Relaxed structures from a DFT study of P on N's site in Si3N4 (P31c)

They can include metastable forms and reference structures, such as a clean host or a free molecule. Learned potentials proposed many of the starting structures, and made any amorphous part.

A periodic cell (N47PSi36), relaxed in r2SCAN:
84
Lattice="3.8763 -6.7139 5.6197 -7.7525 0 5.6197 -3.8763 -6.7139 -5.6197" pbc="T T T"
N -3.835 -6.787 -3.992
Si -3.31 -5.165 -3.988
N -2.672 -8.872 -2.599
N -6.312 -6.657 -2.598
N -2.44 -4.719 -2.585
N -1.706 -11.115 -1.334
N -5.05 -9.321 -1.293
N -8.782 -6.465 -1.297
N -0.991 -6.416 -1.251
N -1.155 -2.616 -1.276
Si -3.6 -8.377 -1.209
N -3.884 -6.672 -1.192
Si -5.517 -6.111 -1.148
Si -2.511 -5.613 -1.132
N -5.709 -4.393 -1.128
Si -1.363 -9.869 -0.199
Si -6.175 -9.599 0.004
Si -7.967 -7.278 -0.001
Si -0.186 -7.277 -0.007
Si -2.308 -2.887 -0.004
N -2.649 -8.752 0.148
Si -5.249 -3.239 0.052
N -6.327 -6.758 0.22
N -2.662 -4.573 0.222
N -5.577 -9.02 1.539
N -1.021 -7.058 1.527
N -8.771 -7.03 1.536
N -1.703 -2.306 1.532
Si -10.278 -7.891 1.633
Si -2.577 -7.843 1.634
N -3.881 -6.695 1.635
Si -3.559 -5.002 1.648
N -5 -4.046 1.568
Si -1.616 -0.569 1.641
Si -5.507 -7.287 1.653
P -0.87 -10.408 1.762
N -3.965 -11.204 2.541
N -7.697 -4.468 2.481
N -0.026 -4.491 2.469
Si -4.097 -12.901 2.812
Si -5.283 -10.127 2.833
Si -0.23 -6.183 2.802
Si -7.972 -6.148 2.82
Si -6.152 -3.805 2.823
Si 1.542 -3.847 2.765
Si -9.046 -3.444 2.81
Si -1.364 -3.442 2.802
N -6.552 -11.296 3.042
Si -2.497 -10.5 3.011
N -6.324 -6.685 3.035
N 1.417 -6.699 3.034
N -2.634 -4.599 3.035
N -6.544 -2.122 3.036
N -2.815 -8.796 3.053
N -1.028 -6.402 4.343
N -5.563 -4.393 4.345
Si -6.414 -12.325 4.424
N -5.047 -9.315 4.358
Si 2.249 -6.126 4.447
Si -3.615 -8.363 4.494
N -3.891 -6.671 4.489
Si -5.517 -6.118 4.461
Si -2.557 -5.58 4.461
Si -7.438 -1.696 4.459
N -7.695 -8.916 5.12
N -0.006 -8.947 5.304
N -3.871 -2.247 5.305
Si -6.177 -9.62 5.615
Si -0.215 -7.256 5.617
Si -5.216 -3.28 5.607
N -6.396 -11.336 5.815
N 1.431 -6.715 5.842
N -2.653 -4.573 5.85
N -6.497 -2.136 5.826
N -2.644 -8.787 5.855
N -6.318 -6.72 5.859
N -5.044 -4.098 7.133
N -5.563 -9.035 7.152
N -1.019 -7.022 7.151
Si -2.56 -7.816 7.278
Si -5.504 -7.299 7.272
N -3.878 -6.705 7.287
Si -3.572 -5.006 7.261
N -3.874 -6.709 10.083

A periodic cell (N47PSi36, charge +2), relaxed in r2SCAN:
84
Lattice="3.8763 -6.7139 5.6197 -7.7525 0 5.6197 -3.8763 -6.7139 -5.6197" pbc="T T T"
Si -3.362 -5.218 -4.009
N -3.774 -6.863 -3.938
N -2.629 -8.897 -2.586
N -2.635 -4.595 -2.603
N -6.315 -6.659 -2.546
N -1.661 -11.113 -1.492
N -5.032 -9.334 -1.303
N -1.027 -6.405 -1.265
N -1.149 -2.619 -1.273
Si -3.588 -8.39 -1.215
N -3.881 -6.688 -1.182
N -8.805 -6.469 -1.248
Si -2.554 -5.584 -1.159
N -5.561 -4.348 -1.203
Si -5.492 -6.095 -1.103
Si -1.41 -9.888 -0.327
Si -6.159 -9.606 -0.001
Si -7.955 -7.284 0.017
Si -0.22 -7.248 0.022
Si -5.167 -3.18 0.034
Si -2.278 -2.882 0
N -2.638 -8.774 0.149
N -6.328 -6.723 0.242
N -2.694 -4.545 0.204
P -1.614 -11.401 1.229
N -5.566 -9.026 1.538
N -1.036 -7.05 1.55
N -5.009 -4.042 1.533
N -1.688 -2.304 1.535
Si -10.213 -7.938 1.636
Si -2.575 -7.845 1.621
N -8.743 -7.049 1.554
N -3.877 -6.709 1.639
Si -3.572 -5.004 1.643
Si -5.503 -7.292 1.661
Si -1.543 -0.625 1.768
N -0.032 -4.502 2.421
N -7.748 -4.485 2.494
N -4.024 -11.213 2.654
Si 1.532 -3.851 2.652
Si -7.951 -6.172 2.828
Si -0.236 -6.178 2.81
Si -6.177 -3.819 2.789
Si -1.362 -3.462 2.803
Si -9.084 -3.439 2.809
Si -4.125 -12.911 2.886
Si -5.337 -10.122 2.855
Si -2.518 -10.543 3.014
N -2.699 -8.846 3.028
N -6.325 -6.712 3.049
N -2.639 -4.599 3.026
N -6.548 -2.134 3.021
N -6.598 -11.289 3.061
N 1.399 -6.75 3.063
N -5.546 -4.405 4.298
Si -6.424 -12.318 4.442
N -5.059 -9.289 4.363
N -1.006 -6.346 4.369
Si 2.311 -6.093 4.352
Si -3.579 -8.375 4.472
N -3.876 -6.689 4.469
Si -5.509 -6.127 4.46
Si -2.568 -5.566 4.458
Si -7.419 -1.719 4.457
N -7.745 -8.964 5.338
N -3.842 -2.24 5.283
N 0.08 -8.809 5.356
Si -5.188 -3.284 5.547
Si -6.162 -9.62 5.65
Si -0.24 -7.136 5.679
N -6.442 -11.326 5.844
N -2.598 -8.771 5.829
N -6.473 -2.155 5.816
N -6.334 -6.724 5.857
N -2.641 -4.575 5.852
N 1.549 -6.322 6.029
N -5.043 -4.115 7.059
N -5.558 -9.031 7.163
N -1.032 -6.981 7.194
Si -3.576 -5.007 7.25
Si -2.571 -7.819 7.276
Si -5.51 -7.305 7.267
N -3.888 -6.706 7.287
N -3.867 -6.726 10.099

A periodic cell (N47PSi36, charge -2), relaxed in r2SCAN:
84
Lattice="3.8763 -6.7139 5.6197 -7.7525 0 5.6197 -3.8763 -6.7139 -5.6197" pbc="T T T"
N -3.889 -6.713 -4.005
N -2.417 -4.826 -2.686
N -2.707 -8.847 -2.64
N -6.311 -6.678 -2.602
N -1.757 -11.096 -1.391
N -5.037 -9.35 -1.297
N -0.998 -6.465 -1.256
N -8.76 -6.44 -1.308
N -1.171 -2.632 -1.294
Si -3.546 -8.438 -1.176
N -3.879 -6.725 -1.169
Si -2.522 -5.637 -1.202
Si -5.511 -6.139 -1.148
N -5.77 -4.429 -1.068
Si -6.175 -9.601 -0.012
Si -0.215 -7.361 -0.018
Si -7.969 -7.278 -0.01
Si -2.322 -2.9 -0.014
Si -1.279 -10.175 0.084
Si -5.272 -3.266 0.079
N -2.621 -8.886 0.187
N -6.324 -6.792 0.216
N -2.682 -4.593 0.181
Si 0.197 -11.66 1.452
N -5.579 -9.032 1.529
N -8.764 -7.048 1.516
N -1.052 -7.024 1.501
N -1.7 -2.314 1.518
Si -2.567 -7.9 1.613
Si -10.326 -7.805 1.624
N -3.879 -6.724 1.627
Si -3.553 -5.034 1.621
N -5.001 -4.073 1.591
Si -1.623 -0.569 1.62
Si -5.511 -7.296 1.657
P -0.477 -9.802 2.308
N -0.032 -4.492 2.423
N -3.851 -11.175 2.504
N -7.688 -4.463 2.484
Si 1.534 -3.814 2.744
Si -4.074 -12.864 2.8
Si -5.206 -10.131 2.814
Si -0.222 -6.187 2.778
Si -8.028 -6.133 2.807
Si -6.156 -3.805 2.833
Si -9.088 -3.497 2.787
Si -1.355 -3.446 2.784
N -6.476 -11.32 3
Si -2.347 -10.444 2.997
N -6.347 -6.678 3.023
N 1.419 -6.706 3.03
N -2.633 -4.607 3.013
N -6.529 -2.114 3.038
N -2.865 -8.772 3.068
N -5.05 -9.316 4.348
N -1.038 -6.413 4.324
Si -6.403 -12.308 4.432
Si -2.566 -5.584 4.441
N -5.589 -4.391 4.363
Si -7.459 -1.688 4.443
Si -3.633 -8.357 4.505
N -3.913 -6.66 4.492
Si -5.549 -6.125 4.461
Si 2.252 -6.07 4.465
N -7.723 -9.013 5.199
N -3.874 -2.248 5.275
N -0.031 -8.962 5.392
Si -6.169 -9.637 5.616
Si -0.231 -7.266 5.611
Si -5.232 -3.254 5.606
N -6.349 -11.328 5.812
N -6.339 -6.76 5.846
N 1.408 -6.752 5.815
N -2.658 -4.573 5.827
N -6.511 -2.099 5.819
N -2.65 -8.781 5.864
N -5.501 -9.04 7.136
N -1.031 -6.983 7.146
N -5.031 -4.072 7.12
Si -2.562 -7.8 7.283
Si -5.51 -7.308 7.273
N -3.884 -6.692 7.276
Si -3.563 -4.994 7.254
N -3.872 -6.698 10.054

A periodic cell (N47PSi36, charge -4), relaxed in r2SCAN:
84
Lattice="3.8763 -6.7139 5.6197 -7.7525 0 5.6197 -3.8763 -6.7139 -5.6197" pbc="T T T"
N -3.916 -6.596 -3.975
N -2.696 -8.788 -2.651
N -2.679 -4.552 -2.625
N -6.366 -6.84 -2.466
N -1.368 -10.972 -1.563
N -8.809 -6.495 -1.261
N -1.027 -6.346 -1.275
N -1.098 -2.699 -1.295
N -4.967 -9.348 -1.214
Si -3.497 -8.383 -1.166
Si -2.585 -5.495 -1.18
N -3.866 -6.69 -1.146
Si -5.516 -6.177 -1.122
N -5.669 -4.473 -1.11
Si -1.237 -10.092 -0.046
Si -6.133 -9.613 0.03
Si -7.966 -7.277 0.014
Si -0.222 -7.248 -0.006
Si -2.321 -2.649 0.006
Si -5.291 -3.32 0.058
N -2.487 -8.734 0.161
N -2.662 -4.502 0.222
N -6.315 -6.782 0.281
P -2.644 -11.845 0.643
N -8.768 -7.023 1.543
Si -0.02 -11.469 1.593
N -5.526 -9.049 1.572
Si -2.499 -7.858 1.64
Si -10.371 -7.724 1.619
N -0.989 -6.987 1.55
Si -3.516 -4.986 1.632
N -5.025 -4.104 1.599
N -1.667 -2.316 1.637
Si -1.673 -0.496 1.62
Si -5.468 -7.305 1.683
N -3.836 -6.715 1.668
N -7.751 -4.479 2.454
N 0.043 -4.453 2.546
Si 1.631 -3.753 2.743
Si -4.081 -12.925 2.841
N -3.912 -11.217 2.82
Si -2.206 -10.682 2.83
Si -7.978 -6.15 2.81
Si -0.177 -6.145 2.836
Si -6.199 -3.82 2.817
Si -9.129 -3.457 2.799
Si -5.216 -10.165 2.883
Si -1.314 -3.427 2.851
N -6.495 -11.317 3.019
N -2.629 -8.892 3.016
N -6.321 -6.684 3.046
N 1.45 -6.648 3.036
N -6.546 -2.135 3.031
N -2.6 -4.599 3.051
N -5.046 -9.235 4.339
N -1.039 -6.461 4.323
N -5.58 -4.385 4.34
Si -3.531 -8.419 4.431
Si -7.465 -1.671 4.439
Si -6.421 -12.291 4.48
N -3.86 -6.702 4.463
Si -5.497 -6.125 4.472
Si 2.235 -6.037 4.547
Si -2.526 -5.603 4.457
N -0.137 -9.006 5.307
N -7.684 -8.891 5.273
N -3.836 -2.248 5.314
Si -6.151 -9.59 5.625
N 1.605 -7.498 5.581
Si -0.158 -7.257 5.636
Si -5.23 -3.23 5.582
N -6.408 -11.269 5.836
N -2.629 -4.588 5.846
N -6.497 -2.06 5.822
N -2.699 -8.855 5.869
N -6.323 -6.685 5.858
N -5.028 -4.079 7.054
N -5.546 -8.996 7.162
N -1.031 -7.07 7.177
Si -2.57 -7.841 7.264
Si -5.507 -7.263 7.288
N -3.87 -6.695 7.26
Si -3.56 -4.993 7.269
N -3.862 -6.686 10.064

A periodic cell (N47PSi36, charge -3, atomic moments summing to 0.5 μB), relaxed in r2SCAN:
84
Lattice="3.8763 -6.7139 5.6197 -7.7525 0 5.6197 -3.8763 -6.7139 -5.6197" pbc="T T T"
N -3.885 -6.739 -4.022
N -2.197 -5.113 -2.741
N -2.693 -8.846 -2.609
N -6.322 -6.685 -2.616
N -1.741 -11.116 -1.275
N -5.032 -9.35 -1.286
N -8.77 -6.46 -1.326
N -1.169 -2.613 -1.268
Si -3.549 -8.423 -1.156
N -3.908 -6.722 -1.164
N -0.994 -6.504 -1.197
Si -5.535 -6.104 -1.17
Si -2.512 -5.7 -1.157
N -5.783 -4.404 -1.151
Si -6.182 -9.591 -0.01
Si -0.216 -7.378 0.025
Si -7.979 -7.286 -0.022
Si -5.301 -3.27 0.03
Si -2.334 -2.888 -0.02
N -2.619 -8.804 0.213
N -6.342 -6.779 0.19
N -2.706 -4.583 0.161
Si -1.345 -10.176 0.275
N -5.599 -9.014 1.529
N -8.767 -7.083 1.496
N -1.058 -6.999 1.532
N -1.705 -2.323 1.524
Si 0.355 -11.697 1.563
Si -10.32 -7.836 1.621
Si -2.596 -7.83 1.632
N -3.921 -6.689 1.634
Si -3.588 -5.003 1.615
N -5.034 -4.057 1.565
Si -1.623 -0.575 1.621
Si -5.567 -7.265 1.659
N -3.871 -11.166 2.513
N 0 -4.479 2.478
N -7.744 -4.373 2.496
P -0.045 -9.837 2.593
Si -2.201 -10.45 2.747
Si -4.079 -12.838 2.792
Si -5.201 -10.132 2.805
Si -0.217 -6.174 2.791
Si -8.195 -6.025 2.801
Si -6.196 -3.791 2.821
Si 1.573 -3.812 2.832
Si -9.266 -3.43 2.797
Si -1.347 -3.444 2.794
N -6.491 -11.305 3.005
N -2.804 -8.789 3.026
N 1.43 -6.707 3.007
N -6.416 -6.622 2.995
N -2.633 -4.603 2.999
N -6.511 -2.088 3.038
N -5.076 -9.292 4.319
N -1.037 -6.399 4.333
Si -6.398 -12.314 4.419
Si -5.581 -6.126 4.419
Si 2.248 -6.109 4.447
Si -2.584 -5.587 4.432
N -5.589 -4.386 4.352
Si -7.452 -1.697 4.439
Si -3.621 -8.383 4.456
N -3.926 -6.674 4.458
N -7.76 -9.043 5.308
N -3.882 -2.258 5.264
N -0.046 -8.947 5.407
Si -6.168 -9.635 5.619
Si -0.241 -7.256 5.624
Si -5.238 -3.27 5.614
N -6.34 -11.343 5.796
N -2.648 -8.763 5.833
N 1.412 -6.758 5.814
N -6.347 -6.74 5.833
N -2.672 -4.567 5.817
N -6.519 -2.126 5.823
N -5.386 -8.99 7.052
N -1.04 -6.968 7.142
Si -5.483 -7.29 7.227
N -5.032 -4.065 7.155
Si -2.566 -7.799 7.267
N -3.87 -6.668 7.264
Si -3.557 -4.981 7.256
N -3.871 -6.703 10.054

A periodic cell (N47PSi36, charge -1, atomic moments summing to 0.4 μB), relaxed in r2SCAN:
84
Lattice="3.8763 -6.7139 5.6197 -7.7525 0 5.6197 -3.8763 -6.7139 -5.6197" pbc="T T T"
N -3.866 -6.726 -3.997
N -2.701 -8.85 -2.627
N -6.306 -6.661 -2.599
N -2.401 -4.788 -2.636
N -1.742 -11.103 -1.361
N -5.043 -9.334 -1.294
N -8.768 -6.448 -1.303
N -0.988 -6.443 -1.252
N -1.161 -2.627 -1.285
Si -3.569 -8.41 -1.19
N -3.878 -6.698 -1.177
Si -2.509 -5.631 -1.16
Si -5.513 -6.127 -1.141
N -5.755 -4.417 -1.078
Si -1.315 -10.033 -0.013
Si -6.175 -9.598 -0.005
Si -7.967 -7.278 -0.005
Si -0.197 -7.326 -0.014
Si -2.314 -2.891 -0.01
Si -5.262 -3.248 0.068
N -2.632 -8.824 0.17
N -6.324 -6.78 0.22
N -2.669 -4.581 0.2
N -5.578 -9.025 1.534
N -8.764 -7.038 1.527
N -1.039 -7.044 1.511
N -1.699 -2.305 1.523
Si 0.414 -11.753 1.579
Si -2.581 -7.868 1.621
Si -10.304 -7.836 1.627
N -3.883 -6.704 1.63
Si -3.554 -5.013 1.635
N -4.995 -4.051 1.583
Si -1.62 -0.564 1.631
Si -5.509 -7.292 1.657
P -0.625 -10.022 2.114
N -0.028 -4.49 2.441
N -3.9 -11.189 2.511
N -7.682 -4.467 2.481
Si -4.082 -12.88 2.806
Si -5.237 -10.129 2.821
Si -0.227 -6.183 2.786
Si -7.994 -6.142 2.813
Si -6.148 -3.8 2.832
Si 1.536 -3.819 2.757
Si -9.05 -3.469 2.798
Si -1.356 -3.44 2.793
N -6.506 -11.308 3.02
Si -2.422 -10.474 3.016
N -6.331 -6.682 3.032
N 1.416 -6.704 3.031
N -2.631 -4.599 3.023
N -6.535 -2.114 3.037
N -2.852 -8.781 3.058
N -1.032 -6.406 4.331
Si -6.408 -12.317 4.428
N -5.046 -9.318 4.353
Si -2.56 -5.579 4.45
N -5.579 -4.389 4.36
Si -7.449 -1.688 4.449
Si -3.625 -8.358 4.502
N -3.9 -6.663 4.491
Si -5.532 -6.119 4.464
Si 2.248 -6.093 4.456
N -7.707 -8.97 5.16
N -0.018 -8.954 5.338
N -3.874 -2.247 5.289
Si -6.171 -9.627 5.613
Si -0.223 -7.26 5.611
Si -5.226 -3.262 5.613
N -6.375 -11.331 5.813
N 1.418 -6.729 5.831
N -2.654 -4.571 5.838
N -6.504 -2.106 5.822
N -2.645 -8.778 5.86
N -6.326 -6.742 5.853
N -5.524 -9.041 7.144
N -1.021 -7.003 7.149
N -5.035 -4.08 7.132
Si -2.559 -7.803 7.281
Si -5.505 -7.304 7.274
N -3.881 -6.695 7.283
Si -3.565 -4.996 7.258
N -3.874 -6.7 10.068

A periodic cell (N47PSi36, charge +1, atomic moments summing to 0.6 μB), relaxed in r2SCAN:
84
Lattice="3.8763 -6.7139 5.6197 -7.7525 0 5.6197 -3.8763 -6.7139 -5.6197" pbc="T T T"
N -3.8 -6.84 -3.972
Si -3.264 -5.226 -3.991
N -2.635 -8.896 -2.585
N -6.308 -6.644 -2.604
N -2.554 -4.624 -2.576
N -1.691 -11.128 -1.416
N -5.043 -9.327 -1.297
N -8.791 -6.462 -1.29
N -1.012 -6.41 -1.267
N -1.157 -2.611 -1.265
Si -3.599 -8.383 -1.218
N -3.884 -6.679 -1.194
N -5.643 -4.378 -1.152
Si -5.511 -6.111 -1.147
Si -2.536 -5.595 -1.138
Si -1.391 -9.85 -0.319
Si -6.169 -9.601 0.001
Si -7.965 -7.278 -0.006
Si -0.203 -7.248 0.009
Si -2.308 -2.887 0.003
N -2.643 -8.754 0.146
Si -5.228 -3.229 0.06
N -6.328 -6.744 0.218
N -2.671 -4.572 0.227
P -1.279 -10.988 1.467
N -5.573 -9.019 1.537
N -1.025 -7.062 1.538
N -8.769 -7.025 1.535
N -1.705 -2.312 1.536
Si -10.248 -7.929 1.635
Si -2.575 -7.837 1.628
Si -5.509 -7.287 1.646
N -3.882 -6.704 1.638
N -5.016 -4.059 1.564
Si -1.599 -0.589 1.648
Si -3.567 -5.005 1.655
N -0.042 -4.498 2.443
N -7.733 -4.475 2.493
N -3.994 -11.189 2.603
Si 1.529 -3.87 2.708
Si -4.105 -12.896 2.824
Si -5.319 -10.118 2.843
Si -7.958 -6.162 2.818
Si -0.234 -6.183 2.808
Si -6.173 -3.81 2.813
Si -9.063 -3.426 2.822
Si -1.372 -3.449 2.8
N -6.325 -6.698 3.036
N 1.408 -6.712 3.027
N -2.641 -4.599 3.04
N -6.554 -2.127 3.032
N -6.583 -11.281 3.054
Si -2.525 -10.483 3.066
N -2.728 -8.794 3.062
N -5.561 -4.4 4.322
Si -6.42 -12.321 4.427
N -5.055 -9.287 4.357
N -1.023 -6.392 4.35
Si 2.255 -6.136 4.421
Si -3.596 -8.356 4.496
N -3.885 -6.674 4.483
Si -5.512 -6.12 4.457
Si -2.555 -5.576 4.465
Si -7.433 -1.701 4.464
N -7.715 -8.932 5.247
N 0.003 -8.931 5.314
N -3.862 -2.244 5.298
Si -6.16 -9.615 5.638
Si -0.213 -7.242 5.624
Si -5.205 -3.287 5.576
N -6.397 -11.327 5.831
N -6.326 -6.717 5.85
N 1.448 -6.7 5.845
N -6.486 -2.152 5.822
N -2.638 -8.792 5.857
N -2.645 -4.572 5.854
N -5.05 -4.112 7.093
N -5.574 -9.027 7.165
N -1.021 -7.008 7.155
Si -2.56 -7.814 7.281
Si -5.507 -7.291 7.265
N -3.88 -6.704 7.286
Si -3.577 -5.006 7.256
N -3.871 -6.711 10.091

A periodic cell (N47PSi36), relaxed in r2SCAN:
84
Lattice="3.8763 -6.7139 5.6197 -7.7525 0 5.6197 -3.8763 -6.7139 -5.6197" pbc="T T T"
N -3.863 -6.74 -3.988
N -2.665 -8.847 -2.642
N -6.324 -6.664 -2.611
N -2.579 -4.619 -2.592
N -1.537 -11.178 -1.365
N -5.214 -9.221 -1.419
Si -3.696 -8.359 -1.354
N -8.775 -6.395 -1.278
N -1.029 -6.426 -1.264
N -1.161 -2.62 -1.293
N -3.893 -6.663 -1.209
Si -5.523 -6.105 -1.172
Si -2.547 -5.59 -1.162
N -5.566 -4.384 -1.247
Si -1.185 -10.137 -0.016
Si -6.219 -9.573 -0.037
Si -7.975 -7.252 -0.007
Si -0.217 -7.271 0.014
Si -5.233 -3.252 0.013
Si -2.317 -2.885 -0.028
N -6.331 -6.728 0.213
N -2.673 -4.573 0.211
P -3.044 -9.281 0.382
N -5.646 -9.018 1.541
N -8.782 -7.009 1.524
N -1.025 -6.993 1.539
N -5.03 -4.076 1.535
N -1.69 -2.309 1.485
N -1.081 -10.857 1.593
Si -10.3 -7.848 1.6
Si -5.522 -7.286 1.646
Si -3.576 -5.002 1.636
Si -1.633 -0.571 1.624
Si 0.364 -11.768 1.667
N -3.896 -6.689 1.688
Si -2.547 -7.782 1.789
N -7.737 -4.483 2.5
N 0.005 -4.46 2.539
N -3.861 -11.155 2.562
Si -4.088 -12.845 2.815
Si -2.267 -10.51 2.836
Si -5.238 -10.141 2.815
Si -7.979 -6.168 2.817
Si -0.211 -6.151 2.826
Si -6.17 -3.824 2.809
Si 1.597 -3.825 2.808
Si -9.079 -3.444 2.803
Si -1.391 -3.441 2.759
N -6.495 -11.317 3.018
N -6.339 -6.699 3.038
N 1.416 -6.72 3.021
N -2.632 -4.62 3.008
N -6.53 -2.139 3.038
N -2.573 -8.814 3.166
N -5.028 -9.318 4.346
N -5.56 -4.406 4.337
Si -6.435 -12.313 4.439
N -1.026 -6.392 4.351
Si 2.275 -6.173 4.421
Si -2.56 -5.582 4.45
Si -7.434 -1.72 4.449
Si -3.555 -8.409 4.513
N -3.875 -6.708 4.481
Si -5.507 -6.137 4.453
N -7.723 -8.951 5.318
N -0.009 -8.934 5.305
N -3.913 -2.221 5.298
Si -6.152 -9.604 5.625
Si -0.217 -7.246 5.623
Si -5.233 -3.279 5.609
N -6.555 -11.294 5.827
N -6.328 -6.734 5.842
N 1.429 -6.717 5.819
N -2.666 -4.555 5.82
N -6.517 -2.14 5.825
N -2.641 -8.827 5.895
N -5.538 -9.032 7.148
N -5.034 -4.095 7.134
N -1.02 -6.993 7.159
Si -2.547 -7.82 7.291
Si -5.497 -7.294 7.258
N -3.87 -6.703 7.276
Si -3.557 -4.999 7.253
N -3.854 -6.743 10.073

A periodic cell (N47PSi36, charge +2), relaxed in r2SCAN:
84
Lattice="3.8763 -6.7139 5.6197 -7.7525 0 5.6197 -3.8763 -6.7139 -5.6197" pbc="T T T"
N -3.877 -6.747 -3.973
N -2.643 -8.842 -2.58
N -6.326 -6.688 -2.597
N -2.57 -4.612 -2.598
N -5.228 -9.214 -1.477
N -1.602 -11.184 -1.327
Si -3.731 -8.352 -1.346
N -8.791 -6.354 -1.256
N -1.022 -6.401 -1.27
N -1.165 -2.603 -1.312
N -3.888 -6.655 -1.202
Si -5.52 -6.099 -1.177
Si -2.54 -5.577 -1.156
N -5.562 -4.383 -1.237
Si -6.226 -9.598 -0.143
Si -2.325 -2.869 -0.053
Si -0.838 -10.402 -0.035
Si -7.991 -7.225 0.019
Si -0.242 -7.234 0.01
Si -5.235 -3.246 0.023
N -6.33 -6.728 0.21
N -2.666 -4.555 0.203
P -3.39 -9.312 0.53
N -5.165 -9.051 1.322
N -8.813 -6.969 1.527
N -1.038 -7.007 1.535
N -5.026 -4.065 1.542
N -1.687 -2.31 1.458
N -1.109 -10.851 1.612
Si -10.306 -7.849 1.631
Si -5.453 -7.207 1.604
Si -3.56 -4.957 1.632
Si -1.648 -0.586 1.624
Si 0.33 -11.789 1.736
N -3.858 -6.641 1.695
Si -2.551 -7.763 1.828
N -7.721 -4.48 2.491
N 0.008 -4.464 2.523
N -3.828 -11.181 2.569
Si -1.384 -3.449 2.71
Si -4.08 -12.873 2.821
Si -5.168 -10.179 2.832
Si -7.974 -6.161 2.809
Si -0.22 -6.153 2.823
Si -6.162 -3.807 2.814
Si 1.584 -3.824 2.823
Si -9.065 -3.439 2.795
Si -2.258 -10.504 2.865
N -6.502 -11.263 2.989
N -6.335 -6.762 3.007
N 1.404 -6.728 3.009
N -2.628 -4.602 3.01
N -6.521 -2.127 3.054
N -2.593 -8.817 3.18
N -5.053 -9.299 4.326
N -1.034 -6.393 4.344
N -5.563 -4.413 4.34
Si -6.468 -12.304 4.397
Si 2.24 -6.209 4.419
Si -5.507 -6.149 4.438
Si -2.561 -5.583 4.435
Si -3.556 -8.396 4.535
N -3.877 -6.705 4.478
Si -7.435 -1.718 4.459
N -7.816 -8.918 5.308
N -0.022 -8.928 5.295
N -3.906 -2.211 5.396
Si -6.186 -9.5 5.609
Si -0.232 -7.246 5.624
Si -5.255 -3.291 5.632
N -6.811 -11.202 5.753
N -6.332 -6.774 5.819
N 1.415 -6.722 5.826
N -2.667 -4.547 5.807
N -6.524 -2.135 5.849
N -2.654 -8.832 5.908
N -5.543 -9.032 7.133
N -1.029 -6.987 7.165
Si -3.567 -4.998 7.23
N -5.046 -4.104 7.153
Si -2.55 -7.819 7.299
Si -5.497 -7.289 7.255
N -3.871 -6.696 7.277
N -3.87 -6.733 10.064

A periodic cell (N47PSi36, charge +4), relaxed in r2SCAN:
84
Lattice="3.8763 -6.7139 5.6197 -7.7525 0 5.6197 -3.8763 -6.7139 -5.6197" pbc="T T T"
N -3.873 -6.726 -3.949
N -2.612 -8.838 -2.569
N -6.32 -6.627 -2.614
N -2.594 -4.587 -2.588
N -1.629 -11.162 -1.304
N -5.084 -9.261 -1.332
Si -3.647 -8.319 -1.341
N -1.012 -6.4 -1.296
N -8.742 -6.26 -1.286
N -1.156 -2.604 -1.287
N -3.862 -6.663 -1.155
Si -5.518 -6.103 -1.167
Si -2.508 -5.555 -1.153
N -5.58 -4.378 -1.239
Si -0.765 -10.377 -0.086
Si -6.302 -9.585 -0.119
Si -7.989 -7.207 -0.012
Si -0.208 -7.224 -0.027
Si -5.215 -3.247 0.042
Si -2.298 -2.87 -0.015
N -6.315 -6.765 0.197
N -2.641 -4.559 0.22
P -3.887 -10.214 0.681
N -5.338 -9.122 1.399
N -8.801 -6.961 1.5
N -1.022 -7.025 1.497
N -5.027 -4.097 1.54
N -1.684 -2.297 1.522
N -1.125 -10.805 1.561
Si -10.294 -7.827 1.625
Si -5.463 -7.238 1.606
N -3.846 -6.694 1.636
Si -3.546 -4.966 1.632
Si -1.635 -0.573 1.623
Si 0.331 -11.769 1.731
Si -2.531 -7.75 1.784
N -3.829 -11.039 2.379
N -7.727 -4.47 2.484
N 0.022 -4.471 2.517
Si -1.347 -3.46 2.741
Si -4.08 -12.867 2.771
Si -7.96 -6.151 2.786
Si -0.207 -6.165 2.815
Si -6.166 -3.805 2.811
Si 1.598 -3.831 2.814
Si -9.065 -3.428 2.814
Si -2.169 -10.456 2.875
Si -5.286 -10.123 2.902
N -6.523 -11.272 3.005
N -6.323 -6.76 2.998
N 1.416 -6.72 3.013
N -2.624 -4.585 3.023
N -6.513 -2.118 3.045
N -2.598 -8.806 3.097
N -1.035 -6.408 4.327
N -5.574 -4.411 4.336
Si -6.465 -12.303 4.407
N -5.009 -9.317 4.363
N -3.872 -6.702 4.445
Si 2.245 -6.202 4.424
Si -5.502 -6.139 4.434
Si -2.556 -5.588 4.432
Si -3.532 -8.378 4.511
Si -7.434 -1.714 4.457
N -7.758 -8.901 5.265
N 0.001 -8.941 5.313
N -3.946 -2.192 5.297
Si -6.153 -9.487 5.643
Si -0.224 -7.259 5.604
Si -5.281 -3.284 5.615
N -6.796 -11.192 5.758
N -6.309 -6.765 5.818
N 1.417 -6.714 5.832
N -2.684 -4.547 5.805
N -2.622 -8.813 5.875
N -6.538 -2.125 5.861
N -1.032 -6.956 7.136
N -5.033 -4.076 7.146
N -5.533 -9.019 7.158
Si -3.581 -5.001 7.229
Si -2.55 -7.812 7.288
Si -5.487 -7.281 7.26
N -3.865 -6.692 7.269
N -3.861 -6.726 10.073
